Relaxed structures: HfRuP

Biaxial strain was applied to HfRuP in the (11-20) plane. Positive strain is tensile. Indices refer to the conventional cell of the ordered crystal (P-62m). The atoms and the rest of the lattice relaxed, so that the only stress is the imposed one.

HfRuP (P-62m), relaxed in PBEsol (VASP):
{"group": "P-62m", "cell": {"a": 6.368, "c": 3.744}, "sites": [["Hf", "3g", 0, 0.5839, 0.5], ["P", "1b", 0, 0, 0.5], ["P", "2c", "1/3", "2/3", 0], ["Ru", "3f", 0, 0.2456, 0]]}

HfRuP (P-62m), -1% biaxial strain in the (11-20) plane, relaxed in PBEsol (VASP):
{"group": "Amm2", "cell": {"a": 3.706, "b": 10.92, "c": 6.426}, "sites": [["Hf", "2b", 0.5, 0, 0.4156], ["Hf", "4e", 0.5, 0.2073, 0.7911], ["P", "2b", 0.5, 0, 0.0031], ["P", "4d", 0, 0.1665, 0.4993], ["Ru", "2a", 0, 0, 0.7559], ["Ru", "4d", 0, 0.1232, 0.1223]]}

HfRuP (P-62m), -2% biaxial strain in the (11-20) plane, relaxed in PBEsol (VASP):
{"group": "Amm2", "cell": {"a": 3.669, "b": 10.81, "c": 6.487}, "sites": [["Hf", "2b", 0.5, 0, 0.4148], ["Hf", "4e", 0.5, 0.2064, 0.7902], ["P", "2b", 0.5, 0, 0.0061], ["P", "4d", 0, 0.1663, 0.4987], ["Ru", "2a", 0, 0, 0.7576], ["Ru", "4d", 0, 0.1237, 0.1218]]}

HfRuP (P-62m), -3% biaxial strain in the (11-20) plane, relaxed in PBEsol (VASP):
{"group": "Amm2", "cell": {"a": 3.631, "b": 10.7, "c": 6.553}, "sites": [["Hf", "2b", 0.5, 0, 0.4138], ["Hf", "4e", 0.5, 0.2057, 0.7894], ["P", "2b", 0.5, 0, 0.0085], ["P", "4d", 0, 0.1659, 0.4984], ["Ru", "2a", 0, 0, 0.7594], ["Ru", "4d", 0, 0.1243, 0.1213]]}

HfRuP (P-62m), -3% biaxial strain in the (11-20) plane, other dimensions held, relaxed in PBEsol (VASP):
{"group": "Amm2", "cell": {"a": 3.631, "b": 10.7, "c": 6.369}, "sites": [["Hf", "2b", 0.5, 0, 0.4154], ["Hf", "4e", 0.5, 0.207, 0.7904], ["P", "2b", 0.5, 0, 0.0047], ["P", "4d", 0, 0.1663, 0.4989], ["Ru", "2a", 0, 0, 0.7565], ["Ru", "4d", 0, 0.1237, 0.1225]]}
